Relaxed structures: C10H10Cl4N2Zn

In C10H10Cl4N2Zn, every Cl atom was replaced by F, Br or I. Each began in the structure of C10H10Cl4N2Zn, and the atoms and the lattice relaxed within its symmetry.

C10H10Cl4N2Zn (P21/c), relaxed in r2SCAN+D3(BJ):
{"group": "P2_1/c", "cell": {"a": 7.684, "b": 19.634, "c": 9.269, "beta": 109.62}, "sites": [["C", "4e", 0.0116, 0.2091, 0.5772], ["C", "4e", 0.0313, 0.5355, 0.7611], ["C", "4e", 0.041, 0.14, 0.6136], ["C", "4e", 0.0664, 0.6039, 0.8045], ["C", "4e", 0.1172, 0.2421, 0.5047], ["C", "4e", 0.138, 0.503, 0.6894], ["C", "4e", 0.1759, 0.1061, 0.5705], ["C", "4e", 0.2076, 0.6371, 0.7689], ["C", "4e", 0.2756, 0.141, 0.4958], ["C", "4e", 0.3089, 0.6026, 0.6946], ["Cl", "4e", 0.1297, 0.6385, 0.3313], ["Cl", "4e", 0.365, 0.1, 0.9928], ["Cl", "4e", 0.3876, 0.5495, 0.1176], ["Cl", "4e", 0.4649, 0.7322, 0.1947], ["H", "4e", 0.0767, 0.0062, 0.7175], ["H", "4e", 0.0897, 0.7395, 0.8947], ["H", "4e", 0.106, 0.2041, 0.9793], ["H", "4e", 0.1199, 0.0499, 0.1555], ["H", "4e", 0.2075, 0.0528, 0.5941], ["H", "4e", 0.2439, 0.6896, 0.7981], ["H", "4e", 0.3268, 0.2311, 0.413], ["H", "4e", 0.3497, 0.5106, 0.6064], ["H", "4e", 0.3819, 0.1174, 0.4597], ["H", "4e", 0.4186, 0.6256, 0.6631], ["N", "4e", 0.2448, 0.2074, 0.4661], ["N", "4e", 0.2724, 0.537, 0.6584], ["Zn", "4e", 0.4012, 0.6316, 0.2901]]}

C10H10Cl4N2Zn (P21/c), relaxed in rVV10:
{"group": "P2_1/c", "cell": {"a": 7.687, "b": 19.714, "c": 9.318, "beta": 109.85}, "sites": [["C", "4e", 0.0112, 0.2088, 0.5773], ["C", "4e", 0.0305, 0.5347, 0.7606], ["C", "4e", 0.0411, 0.1395, 0.6143], ["C", "4e", 0.066, 0.6034, 0.8036], ["C", "4e", 0.1176, 0.2419, 0.5053], ["C", "4e", 0.1364, 0.5019, 0.6882], ["C", "4e", 0.1769, 0.1057, 0.5714], ["C", "4e", 0.2071, 0.6364, 0.7665], ["C", "4e", 0.2774, 0.1404, 0.4969], ["C", "4e", 0.308, 0.6019, 0.6916], ["Cl", "4e", 0.1253, 0.6393, 0.3311], ["Cl", "4e", 0.3616, 0.1004, 0.9904], ["Cl", "4e", 0.3877, 0.5495, 0.1156], ["Cl", "4e", 0.4635, 0.7346, 0.193], ["H", "4e", 0.0775, 0.0054, 0.717], ["H", "4e", 0.0912, 0.7391, 0.8951], ["H", "4e", 0.1063, 0.2041, 0.98], ["H", "4e", 0.1174, 0.0511, 0.1547], ["H", "4e", 0.2091, 0.0522, 0.5952], ["H", "4e", 0.2437, 0.6892, 0.7952], ["H", "4e", 0.3293, 0.231, 0.4139], ["H", "4e", 0.3479, 0.5091, 0.603], ["H", "4e", 0.3843, 0.1167, 0.461], ["H", "4e", 0.418, 0.6248, 0.6595], ["N", "4e", 0.2466, 0.2072, 0.4671], ["N", "4e", 0.2712, 0.5359, 0.656], ["Zn", "4e", 0.4003, 0.6326, 0.2893]]}

C10H10Cl4N2Zn (P21/c), relaxed in r2SCAN+D3(BJ)-ATM:
{"group": "P2_1/c", "cell": {"a": 7.685, "b": 19.684, "c": 9.311, "beta": 109.42}, "sites": [["C", "4e", 0.0119, 0.2088, 0.5774], ["C", "4e", 0.0315, 0.5357, 0.7613], ["C", "4e", 0.0408, 0.1399, 0.6135], ["C", "4e", 0.0666, 0.6039, 0.8046], ["C", "4e", 0.1176, 0.2416, 0.5049], ["C", "4e", 0.1381, 0.5033, 0.6896], ["C", "4e", 0.1755, 0.106, 0.5704], ["C", "4e", 0.2079, 0.637, 0.7691], ["C", "4e", 0.2754, 0.1406, 0.4958], ["C", "4e", 0.309, 0.6027, 0.6949], ["Cl", "4e", 0.1297, 0.6387, 0.3321], ["Cl", "4e", 0.3659, 0.0997, 0.9937], ["Cl", "4e", 0.3873, 0.5496, 0.1183], ["Cl", "4e", 0.4662, 0.732, 0.1963], ["H", "4e", 0.0766, 0.0065, 0.7175], ["H", "4e", 0.0892, 0.7392, 0.8944], ["H", "4e", 0.1065, 0.2047, 0.9796], ["H", "4e", 0.1199, 0.0494, 0.1557], ["H", "4e", 0.207, 0.0528, 0.5938], ["H", "4e", 0.2442, 0.6894, 0.7982], ["H", "4e", 0.3269, 0.2304, 0.413], ["H", "4e", 0.3499, 0.511, 0.6067], ["H", "4e", 0.3815, 0.1171, 0.4595], ["H", "4e", 0.4188, 0.6256, 0.6633], ["N", "4e", 0.2449, 0.2069, 0.4662], ["N", "4e", 0.2726, 0.5373, 0.6587], ["Zn", "4e", 0.4012, 0.6315, 0.2905]]}

C10H10F4N2Zn (P21/c), relaxed in r2SCAN+D3(BJ):
{"group": "P2_1/c", "cell": {"a": 6.958, "b": 17.538, "c": 8.808, "beta": 109.25}, "sites": [["C", "4e", 0.0064, 0.5158, 0.7624], ["C", "4e", 0.0419, 0.2103, 0.5687], ["C", "4e", 0.0423, 0.5931, 0.8004], ["C", "4e", 0.0758, 0.1334, 0.6122], ["C", "4e", 0.1204, 0.0219, 0.1851], ["C", "4e", 0.1575, 0.2451, 0.4881], ["C", "4e", 0.1916, 0.6298, 0.7527], ["C", "4e", 0.2274, 0.0949, 0.571], ["C", "4e", 0.3007, 0.5897, 0.6738], ["C", "4e", 0.3345, 0.1322, 0.4872], ["F", "4e", 0.1421, 0.6564, 0.3424], ["F", "4e", 0.3438, 0.5687, 0.1325], ["F", "4e", 0.4092, 0.0985, 0.025], ["F", "4e", 0.4725, 0.7354, 0.2213], ["H", "4e", 0.0684, 0.7456, 0.902], ["H", "4e", 0.097, 0.0816, 0.1542], ["H", "4e", 0.107, 0.5169, 0.2063], ["H", "4e", 0.1444, 0.195, 0.9573], ["H", "4e", 0.2283, 0.6895, 0.7756], ["H", "4e", 0.2652, 0.0356, 0.6007], ["H", "4e", 0.346, 0.0185, 0.0883], ["H", "4e", 0.3849, 0.2294, 0.3815], ["H", "4e", 0.4174, 0.6148, 0.6338], ["H", "4e", 0.4526, 0.105, 0.4503], ["N", "4e", 0.2642, 0.5152, 0.6436], ["N", "4e", 0.2976, 0.2056, 0.4475], ["Zn", "4e", 0.3819, 0.6436, 0.2943]]}

C10H10F4N2Zn (P21/c), relaxed in rVV10:
{"group": "P2_1/c", "cell": {"a": 6.955, "b": 17.74, "c": 8.896, "beta": 109.42}, "sites": [["C", "4e", 0.0055, 0.516, 0.763], ["C", "4e", 0.0415, 0.593, 0.8006], ["C", "4e", 0.042, 0.2093, 0.5678], ["C", "4e", 0.0765, 0.1329, 0.6117], ["C", "4e", 0.1189, 0.0217, 0.1854], ["C", "4e", 0.1577, 0.2441, 0.4872], ["C", "4e", 0.1912, 0.6294, 0.7522], ["C", "4e", 0.2286, 0.0945, 0.5701], ["C", "4e", 0.3002, 0.5894, 0.6731], ["C", "4e", 0.3361, 0.1314, 0.4864], ["F", "4e", 0.1359, 0.6567, 0.3449], ["F", "4e", 0.3421, 0.5688, 0.1331], ["F", "4e", 0.4067, 0.0988, 0.0211], ["F", "4e", 0.4699, 0.737, 0.2229], ["H", "4e", 0.0688, 0.7446, 0.9029], ["H", "4e", 0.0944, 0.0812, 0.155], ["H", "4e", 0.1084, 0.5163, 0.2052], ["H", "4e", 0.1446, 0.1964, 0.9566], ["H", "4e", 0.2287, 0.6888, 0.7748], ["H", "4e", 0.2666, 0.0355, 0.6], ["H", "4e", 0.3449, 0.0184, 0.0873], ["H", "4e", 0.386, 0.2286, 0.3806], ["H", "4e", 0.4176, 0.6143, 0.6329], ["H", "4e", 0.4546, 0.1042, 0.4497], ["N", "4e", 0.2633, 0.5151, 0.6432], ["N", "4e", 0.2987, 0.2047, 0.4464], ["Zn", "4e", 0.3802, 0.6443, 0.2963]]}

C10H10F4N2Zn (P21/c), relaxed in r2SCAN+D3(BJ)-ATM:
{"group": "P2_1/c", "cell": {"a": 6.972, "b": 17.548, "c": 8.846, "beta": 108.94}, "sites": [["C", "4e", 0.0062, 0.5158, 0.7623], ["C", "4e", 0.0417, 0.5932, 0.8002], ["C", "4e", 0.043, 0.2101, 0.5691], ["C", "4e", 0.0766, 0.1333, 0.6124], ["C", "4e", 0.1201, 0.0216, 0.1849], ["C", "4e", 0.1585, 0.2449, 0.4885], ["C", "4e", 0.1908, 0.6299, 0.7526], ["C", "4e", 0.2276, 0.0947, 0.5711], ["C", "4e", 0.2999, 0.5899, 0.6737], ["C", "4e", 0.3349, 0.1319, 0.4874], ["F", "4e", 0.1424, 0.6564, 0.3431], ["F", "4e", 0.3435, 0.569, 0.1325], ["F", "4e", 0.4116, 0.0979, 0.0267], ["F", "4e", 0.4737, 0.7352, 0.2221], ["H", "4e", 0.0669, 0.7456, 0.9013], ["H", "4e", 0.097, 0.0814, 0.1541], ["H", "4e", 0.1069, 0.5168, 0.2063], ["H", "4e", 0.1457, 0.1953, 0.9577], ["H", "4e", 0.2272, 0.6896, 0.7755], ["H", "4e", 0.265, 0.0354, 0.6006], ["H", "4e", 0.3457, 0.0183, 0.0883], ["H", "4e", 0.3851, 0.229, 0.3815], ["H", "4e", 0.4163, 0.615, 0.6336], ["H", "4e", 0.4528, 0.1047, 0.4506], ["N", "4e", 0.2636, 0.5154, 0.6435], ["N", "4e", 0.2982, 0.2053, 0.4478], ["Zn", "4e", 0.3816, 0.6436, 0.2944]]}

C10H10F4N2Zn (P21/c), relaxed in HSE06+D3(BJ):
{"group": "P2_1/c", "cell": {"a": 6.946, "b": 17.575, "c": 9.072, "beta": 107.29}, "sites": [["C", "4e", 0.0017, 0.5149, 0.7638], ["C", "4e", 0.0373, 0.5918, 0.7999], ["C", "4e", 0.0487, 0.2079, 0.57], ["C", "4e", 0.0815, 0.1317, 0.6128], ["C", "4e", 0.1144, 0.0226, 0.186], ["C", "4e", 0.1634, 0.2417, 0.488], ["C", "4e", 0.1866, 0.6281, 0.7513], ["C", "4e", 0.2326, 0.0928, 0.5712], ["C", "4e", 0.295, 0.5877, 0.6726], ["C", "4e", 0.3401, 0.1294, 0.4876], ["F", "4e", 0.1444, 0.6595, 0.3503], ["F", "4e", 0.3411, 0.5706, 0.1372], ["F", "4e", 0.4167, 0.0963, 0.0324], ["F", "4e", 0.4795, 0.7346, 0.2267], ["H", "4e", 0.0606, 0.7438, 0.8998], ["H", "4e", 0.0898, 0.0822, 0.1563], ["H", "4e", 0.1111, 0.5175, 0.203], ["H", "4e", 0.149, 0.1989, 0.956], ["H", "4e", 0.2237, 0.6875, 0.7733], ["H", "4e", 0.2697, 0.0338, 0.6006], ["H", "4e", 0.3406, 0.0202, 0.0887], ["H", "4e", 0.3882, 0.2252, 0.3788], ["H", "4e", 0.4118, 0.6127, 0.6318], ["H", "4e", 0.4582, 0.1019, 0.4506], ["N", "4e", 0.2577, 0.5139, 0.6432], ["N", "4e", 0.3027, 0.202, 0.447], ["Zn", "4e", 0.3815, 0.6437, 0.2975]]}

C10H10Br4N2Zn (P21/c), relaxed in r2SCAN+D3(BJ):
{"group": "P2_1/c", "cell": {"a": 7.824, "b": 20.492, "c": 9.614, "beta": 108.48}, "sites": [["Br", "4e", 0.1201, 0.6394, 0.3366], ["Br", "4e", 0.3533, 0.1015, 0.9901], ["Br", "4e", 0.3873, 0.548, 0.1158], ["Br", "4e", 0.4676, 0.7348, 0.192], ["C", "4e", 0.0016, 0.2048, 0.5773], ["C", "4e", 0.0325, 0.5381, 0.7637], ["C", "4e", 0.0356, 0.139, 0.615], ["C", "4e", 0.0687, 0.6036, 0.8051], ["C", "4e", 0.1043, 0.2373, 0.5068], ["C", "4e", 0.1359, 0.5064, 0.6931], ["C", "4e", 0.1723, 0.108, 0.575], ["C", "4e", 0.2081, 0.6346, 0.7692], ["C", "4e", 0.2693, 0.1422, 0.5024], ["C", "4e", 0.3064, 0.601, 0.6965], ["H", "4e", 0.0738, 0.0106, 0.7141], ["H", "4e", 0.0882, 0.2113, 0.9801], ["H", "4e", 0.1016, 0.7327, 0.8974], ["H", "4e", 0.1167, 0.0443, 0.1604], ["H", "4e", 0.207, 0.0573, 0.5993], ["H", "4e", 0.245, 0.6848, 0.7967], ["H", "4e", 0.313, 0.2291, 0.4196], ["H", "4e", 0.344, 0.5126, 0.6108], ["H", "4e", 0.3763, 0.1208, 0.4681], ["H", "4e", 0.4151, 0.6224, 0.6651], ["N", "4e", 0.234, 0.2055, 0.4717], ["N", "4e", 0.2688, 0.5383, 0.6618], ["Zn", "4e", 0.4034, 0.6322, 0.2917]]}

C10H10Br4N2Zn (P21/c), relaxed in rVV10:
{"group": "P2_1/c", "cell": {"a": 7.822, "b": 20.629, "c": 9.619, "beta": 108.61}, "sites": [["Br", "4e", 0.1152, 0.6404, 0.3377], ["Br", "4e", 0.3475, 0.1027, 0.9869], ["Br", "4e", 0.3881, 0.5479, 0.1146], ["Br", "4e", 0.4627, 0.7376, 0.188], ["C", "4e", 0.0004, 0.2041, 0.5773], ["C", "4e", 0.0302, 0.5372, 0.7634], ["C", "4e", 0.0346, 0.1382, 0.6137], ["C", "4e", 0.069, 0.6025, 0.8058], ["C", "4e", 0.1038, 0.2372, 0.5074], ["C", "4e", 0.1323, 0.505, 0.6914], ["C", "4e", 0.1714, 0.1075, 0.5721], ["C", "4e", 0.2097, 0.6328, 0.7691], ["C", "4e", 0.2694, 0.1422, 0.5002], ["C", "4e", 0.3067, 0.5991, 0.6948], ["H", "4e", 0.0774, 0.0101, 0.714], ["H", "4e", 0.0879, 0.2112, 0.982], ["H", "4e", 0.1034, 0.7318, 0.8965], ["H", "4e", 0.1107, 0.0456, 0.1582], ["H", "4e", 0.2058, 0.0567, 0.5949], ["H", "4e", 0.2485, 0.6829, 0.7972], ["H", "4e", 0.3149, 0.2298, 0.4199], ["H", "4e", 0.3409, 0.5102, 0.6072], ["H", "4e", 0.3768, 0.1209, 0.4653], ["H", "4e", 0.4165, 0.62, 0.6632], ["N", "4e", 0.2347, 0.2057, 0.4714], ["N", "4e", 0.2669, 0.5364, 0.6596], ["Zn", "4e", 0.4029, 0.6337, 0.2915]]}

C10H10Br4N2Zn (P21/c), relaxed in r2SCAN+D3(BJ)-ATM:
{"group": "P2_1/c", "cell": {"a": 7.826, "b": 20.536, "c": 9.656, "beta": 108.37}, "sites": [["Br", "4e", 0.1202, 0.6393, 0.3367], ["Br", "4e", 0.3541, 0.101, 0.9908], ["Br", "4e", 0.3872, 0.5481, 0.116], ["Br", "4e", 0.4683, 0.7343, 0.1927], ["C", "4e", 0.0016, 0.2047, 0.5773], ["C", "4e", 0.0331, 0.5385, 0.7641], ["C", "4e", 0.0355, 0.1391, 0.615], ["C", "4e", 0.069, 0.6038, 0.8053], ["C", "4e", 0.1043, 0.237, 0.5069], ["C", "4e", 0.1364, 0.5068, 0.6936], ["C", "4e", 0.1721, 0.108, 0.5752], ["C", "4e", 0.2081, 0.6348, 0.7692], ["C", "4e", 0.2691, 0.1421, 0.5028], ["C", "4e", 0.3063, 0.6013, 0.6965], ["H", "4e", 0.0731, 0.0109, 0.7136], ["H", "4e", 0.0884, 0.2118, 0.9801], ["H", "4e", 0.1016, 0.7326, 0.8976], ["H", "4e", 0.1173, 0.0437, 0.1611], ["H", "4e", 0.2068, 0.0574, 0.5997], ["H", "4e", 0.2447, 0.6849, 0.7965], ["H", "4e", 0.3129, 0.2286, 0.4198], ["H", "4e", 0.344, 0.5132, 0.611], ["H", "4e", 0.3761, 0.1206, 0.4686], ["H", "4e", 0.4146, 0.6228, 0.6649], ["N", "4e", 0.234, 0.2052, 0.4719], ["N", "4e", 0.269, 0.5387, 0.6621], ["Zn", "4e", 0.4036, 0.6319, 0.2918]]}

C10H10Br4N2Zn (P21/c), relaxed in HSE06+D3(BJ):
{"group": "P2_1/c", "cell": {"a": 7.731, "b": 20.5, "c": 9.701, "beta": 108.15}, "sites": [["Br", "4e", 0.1153, 0.6399, 0.337], ["Br", "4e", 0.3541, 0.1, 0.9921], ["Br", "4e", 0.3862, 0.5484, 0.1158], ["Br", "4e", 0.4679, 0.7351, 0.1936], ["C", "4e", 0.0028, 0.2043, 0.5779], ["C", "4e", 0.033, 0.5381, 0.7656], ["C", "4e", 0.036, 0.1387, 0.6143], ["C", "4e", 0.0691, 0.6034, 0.8056], ["C", "4e", 0.1064, 0.2365, 0.5072], ["C", "4e", 0.136, 0.5066, 0.694], ["C", "4e", 0.1725, 0.1074, 0.5734], ["C", "4e", 0.2079, 0.6345, 0.7677], ["C", "4e", 0.2702, 0.1414, 0.5009], ["C", "4e", 0.3056, 0.601, 0.6941], ["H", "4e", 0.0732, 0.0104, 0.7106], ["H", "4e", 0.0908, 0.2122, 0.9812], ["H", "4e", 0.1004, 0.7325, 0.8958], ["H", "4e", 0.1162, 0.044, 0.162], ["H", "4e", 0.2068, 0.0567, 0.597], ["H", "4e", 0.2447, 0.6848, 0.7939], ["H", "4e", 0.3152, 0.2277, 0.4184], ["H", "4e", 0.3425, 0.513, 0.6083], ["H", "4e", 0.3775, 0.1196, 0.466], ["H", "4e", 0.4141, 0.6226, 0.6611], ["N", "4e", 0.2356, 0.2044, 0.471], ["N", "4e", 0.268, 0.5385, 0.6607], ["Zn", "4e", 0.4022, 0.6321, 0.2918]]}

C10H10I4N2Zn (P21/c), relaxed in r2SCAN+D3(BJ):
{"group": "P2_1/c", "cell": {"a": 8.005, "b": 21.911, "c": 10.202, "beta": 107.29}, "sites": [["C", "4e", 0.0012, 0.6995, 0.9177], ["C", "4e", 0.0299, 0.1379, 0.6176], ["C", "4e", 0.0386, 0.544, 0.7663], ["C", "4e", 0.0732, 0.6051, 0.8063], ["C", "4e", 0.1002, 0.2293, 0.5147], ["C", "4e", 0.1405, 0.5146, 0.6988], ["C", "4e", 0.1629, 0.1084, 0.579], ["C", "4e", 0.2099, 0.6343, 0.7723], ["C", "4e", 0.2593, 0.1399, 0.5101], ["C", "4e", 0.3069, 0.6032, 0.703], ["H", "4e", 0.0656, 0.0181, 0.7128], ["H", "4e", 0.085, 0.2227, 0.9887], ["H", "4e", 0.1014, 0.726, 0.893], ["H", "4e", 0.1219, 0.0327, 0.1671], ["H", "4e", 0.1945, 0.0608, 0.6015], ["H", "4e", 0.2453, 0.6812, 0.7988], ["H", "4e", 0.3034, 0.221, 0.4305], ["H", "4e", 0.3455, 0.5213, 0.6205], ["H", "4e", 0.3633, 0.1194, 0.4768], ["H", "4e", 0.4136, 0.6234, 0.6733], ["I", "4e", 0.0982, 0.6389, 0.3425], ["I", "4e", 0.3472, 0.0989, 0.9868], ["I", "4e", 0.3811, 0.5463, 0.1145], ["I", "4e", 0.4689, 0.7346, 0.1902], ["N", "4e", 0.2266, 0.1991, 0.4812], ["N", "4e", 0.2711, 0.5446, 0.6697], ["Zn", "4e", 0.3989, 0.6312, 0.2955]]}

C10H10I4N2Zn (P21/c), relaxed in rVV10:
{"group": "P2_1/c", "cell": {"a": 8.008, "b": 21.995, "c": 10.161, "beta": 107.49}, "sites": [["C", "4e", 0.0005, 0.6994, 0.918], ["C", "4e", 0.0307, 0.1376, 0.617], ["C", "4e", 0.0368, 0.543, 0.7664], ["C", "4e", 0.0724, 0.6044, 0.8066], ["C", "4e", 0.1018, 0.2297, 0.5147], ["C", "4e", 0.1383, 0.5132, 0.6982], ["C", "4e", 0.164, 0.1081, 0.577], ["C", "4e", 0.2094, 0.6333, 0.7712], ["C", "4e", 0.2613, 0.1398, 0.5082], ["C", "4e", 0.3062, 0.602, 0.7011], ["H", "4e", 0.0677, 0.0172, 0.7117], ["H", "4e", 0.0866, 0.2221, 0.9895], ["H", "4e", 0.1012, 0.7258, 0.8926], ["H", "4e", 0.1186, 0.0343, 0.1669], ["H", "4e", 0.1952, 0.0603, 0.5986], ["H", "4e", 0.2451, 0.6804, 0.7974], ["H", "4e", 0.307, 0.2217, 0.4298], ["H", "4e", 0.3443, 0.5193, 0.6183], ["H", "4e", 0.3656, 0.1193, 0.4744], ["H", "4e", 0.4136, 0.6221, 0.6711], ["I", "4e", 0.0918, 0.6399, 0.3434], ["I", "4e", 0.3423, 0.1004, 0.9839], ["I", "4e", 0.3812, 0.5462, 0.1124], ["I", "4e", 0.4628, 0.7376, 0.1861], ["N", "4e", 0.2292, 0.1995, 0.4803], ["N", "4e", 0.27, 0.543, 0.6682], ["Zn", "4e", 0.3965, 0.6328, 0.2951]]}

C10H10I4N2Zn (P21/c), relaxed in r2SCAN+D3(BJ)-ATM:
{"group": "P2_1/c", "cell": {"a": 7.998, "b": 21.951, "c": 10.265, "beta": 107.24}, "sites": [["C", "4e", 0.0022, 0.6994, 0.9181], ["C", "4e", 0.0291, 0.138, 0.6178], ["C", "4e", 0.0399, 0.5445, 0.7662], ["C", "4e", 0.0742, 0.6055, 0.8062], ["C", "4e", 0.0991, 0.229, 0.5142], ["C", "4e", 0.1416, 0.5153, 0.6987], ["C", "4e", 0.1624, 0.1084, 0.5796], ["C", "4e", 0.2107, 0.6348, 0.7722], ["C", "4e", 0.2585, 0.1396, 0.5104], ["C", "4e", 0.3076, 0.6039, 0.7029], ["H", "4e", 0.0641, 0.0185, 0.7128], ["H", "4e", 0.0838, 0.2232, 0.9877], ["H", "4e", 0.1025, 0.726, 0.8938], ["H", "4e", 0.1232, 0.0319, 0.1669], ["H", "4e", 0.1943, 0.061, 0.6024], ["H", "4e", 0.2461, 0.6816, 0.7985], ["H", "4e", 0.3019, 0.2203, 0.4298], ["H", "4e", 0.3463, 0.5224, 0.6201], ["H", "4e", 0.3624, 0.1191, 0.4774], ["H", "4e", 0.414, 0.6242, 0.6731], ["I", "4e", 0.0982, 0.6389, 0.3422], ["I", "4e", 0.3478, 0.098, 0.9874], ["I", "4e", 0.3809, 0.5464, 0.1144], ["I", "4e", 0.4715, 0.734, 0.1922], ["N", "4e", 0.2255, 0.1986, 0.4809], ["N", "4e", 0.2719, 0.5454, 0.6695], ["Zn", "4e", 0.3993, 0.6306, 0.2956]]}

C10H10Br4N2Zn (P21/c), held on the lattice of C10H10Cl4N2Zn, relaxed in r2SCAN+D3(BJ):
{"group": "P2_1/c", "cell": {"a": 7.699, "b": 19.632, "c": 9.244, "beta": 109.49}, "sites": [["Br", "4e", 0.1255, 0.6409, 0.3415], ["Br", "4e", 0.3396, 0.103, 0.9738], ["Br", "4e", 0.3933, 0.5471, 0.1171], ["Br", "4e", 0.4747, 0.7402, 0.197], ["C", "4e", 0.023, 0.7062, 0.9471], ["C", "4e", 0.0272, 0.1397, 0.6025], ["C", "4e", 0.0331, 0.5342, 0.7682], ["C", "4e", 0.0737, 0.6021, 0.8132], ["C", "4e", 0.0779, 0.2421, 0.481], ["C", "4e", 0.1332, 0.5016, 0.6909], ["C", "4e", 0.1767, 0.1108, 0.5716], ["C", "4e", 0.2151, 0.6341, 0.7763], ["C", "4e", 0.271, 0.1482, 0.4966], ["C", "4e", 0.3105, 0.5994, 0.698], ["H", "4e", 0.0499, 0.2055, 0.9457], ["H", "4e", 0.0736, 0.0055, 0.707], ["H", "4e", 0.1109, 0.0508, 0.1541], ["H", "4e", 0.1384, 0.732, 0.931], ["H", "4e", 0.2234, 0.0596, 0.606], ["H", "4e", 0.2554, 0.6861, 0.8075], ["H", "4e", 0.2988, 0.2387, 0.4029], ["H", "4e", 0.3389, 0.5081, 0.6013], ["H", "4e", 0.3875, 0.1288, 0.4686], ["H", "4e", 0.4217, 0.6213, 0.6669], ["N", "4e", 0.2207, 0.2125, 0.4556], ["N", "4e", 0.267, 0.5348, 0.6578], ["Zn", "4e", 0.4117, 0.6341, 0.2988]]}

C10H10Br4N2Zn (P21/c), held on the lattice of C10H10Cl4N2Zn, relaxed in rVV10:
{"group": "P2_1/c", "cell": {"a": 7.686, "b": 19.714, "c": 9.318, "beta": 109.82}, "sites": [["Br", "4e", 0.1207, 0.6423, 0.3407], ["Br", "4e", 0.3353, 0.1029, 0.9699], ["Br", "4e", 0.3948, 0.5475, 0.1154], ["Br", "4e", 0.4759, 0.7422, 0.197], ["C", "4e", 0.0248, 0.7053, 0.9481], ["C", "4e", 0.0265, 0.1387, 0.6016], ["C", "4e", 0.034, 0.5326, 0.7707], ["C", "4e", 0.0736, 0.601, 0.8137], ["C", "4e", 0.0769, 0.2418, 0.4812], ["C", "4e", 0.1324, 0.5001, 0.6916], ["C", "4e", 0.1774, 0.11, 0.5708], ["C", "4e", 0.2124, 0.6335, 0.7729], ["C", "4e", 0.2724, 0.1477, 0.4967], ["C", "4e", 0.3065, 0.599, 0.6929], ["H", "4e", 0.0487, 0.2056, 0.9466], ["H", "4e", 0.0709, 0.0036, 0.7016], ["H", "4e", 0.1105, 0.0526, 0.1563], ["H", "4e", 0.1421, 0.7308, 0.9327], ["H", "4e", 0.2249, 0.0586, 0.6051], ["H", "4e", 0.2516, 0.6859, 0.8021], ["H", "4e", 0.3004, 0.2388, 0.4038], ["H", "4e", 0.3348, 0.507, 0.5965], ["H", "4e", 0.3899, 0.1282, 0.4688], ["H", "4e", 0.4167, 0.6212, 0.6599], ["N", "4e", 0.2217, 0.2123, 0.4564], ["N", "4e", 0.2642, 0.5338, 0.6548], ["Zn", "4e", 0.4126, 0.6349, 0.2995]]}

C10H10Br4N2Zn (P21/c), held on the lattice of C10H10Cl4N2Zn, relaxed in r2SCAN+D3(BJ)-ATM:
{"group": "P2_1/c", "cell": {"a": 7.707, "b": 19.671, "c": 9.282, "beta": 109.34}, "sites": [["Br", "4e", 0.1259, 0.6409, 0.3416], ["Br", "4e", 0.34, 0.1028, 0.9742], ["Br", "4e", 0.3931, 0.5473, 0.1174], ["Br", "4e", 0.4753, 0.74, 0.198], ["C", "4e", 0.0226, 0.706, 0.9471], ["C", "4e", 0.0274, 0.1397, 0.6023], ["C", "4e", 0.0331, 0.5343, 0.769], ["C", "4e", 0.0736, 0.6021, 0.8136], ["C", "4e", 0.0784, 0.2419, 0.4812], ["C", "4e", 0.133, 0.5018, 0.6917], ["C", "4e", 0.1767, 0.1108, 0.5715], ["C", "4e", 0.2144, 0.6341, 0.7763], ["C", "4e", 0.271, 0.148, 0.4966], ["C", "4e", 0.3097, 0.5995, 0.698], ["H", "4e", 0.0506, 0.2058, 0.9461], ["H", "4e", 0.0733, 0.0057, 0.7061], ["H", "4e", 0.1108, 0.0505, 0.1552], ["H", "4e", 0.1379, 0.7318, 0.9311], ["H", "4e", 0.2235, 0.0597, 0.6059], ["H", "4e", 0.2545, 0.686, 0.8071], ["H", "4e", 0.2991, 0.2384, 0.4031], ["H", "4e", 0.3383, 0.5084, 0.6019], ["H", "4e", 0.3874, 0.1286, 0.4686], ["H", "4e", 0.4205, 0.6214, 0.6666], ["N", "4e", 0.2209, 0.2122, 0.4557], ["N", "4e", 0.2665, 0.5349, 0.6583], ["Zn", "4e", 0.4123, 0.6339, 0.2993]]}

C10H10Br4N2Zn (P21/c), held on the lattice of C10H10Cl4N2Zn, relaxed in HSE06+D3(BJ):
{"group": "P2_1/c", "cell": {"a": 7.6, "b": 19.718, "c": 9.401, "beta": 108.71}, "sites": [["Br", "4e", 0.1228, 0.6447, 0.3462], ["Br", "4e", 0.3381, 0.1022, 0.9753], ["Br", "4e", 0.392, 0.5499, 0.1205], ["Br", "4e", 0.4801, 0.742, 0.2059], ["C", "4e", 0.0262, 0.7025, 0.9529], ["C", "4e", 0.0295, 0.1375, 0.5999], ["C", "4e", 0.0333, 0.5318, 0.7766], ["C", "4e", 0.0711, 0.5998, 0.8155], ["C", "4e", 0.075, 0.2385, 0.4756], ["C", "4e", 0.1317, 0.0006, 0.1977], ["C", "4e", 0.1844, 0.11, 0.5728], ["C", "4e", 0.2075, 0.6321, 0.7712], ["C", "4e", 0.2779, 0.1474, 0.4975], ["C", "4e", 0.3014, 0.5974, 0.6917], ["H", "4e", 0.043, 0.2099, 0.9379], ["H", "4e", 0.0703, 0.0029, 0.693], ["H", "4e", 0.1103, 0.0532, 0.1648], ["H", "4e", 0.1469, 0.7269, 0.94], ["H", "4e", 0.2357, 0.0599, 0.6104], ["H", "4e", 0.2444, 0.6845, 0.7965], ["H", "4e", 0.2998, 0.2362, 0.3993], ["H", "4e", 0.3311, 0.5059, 0.5998], ["H", "4e", 0.3981, 0.1288, 0.4715], ["H", "4e", 0.4097, 0.6197, 0.6555], ["N", "4e", 0.2223, 0.2102, 0.4532], ["N", "4e", 0.2608, 0.5327, 0.6576], ["Zn", "4e", 0.4135, 0.6355, 0.3034]]}
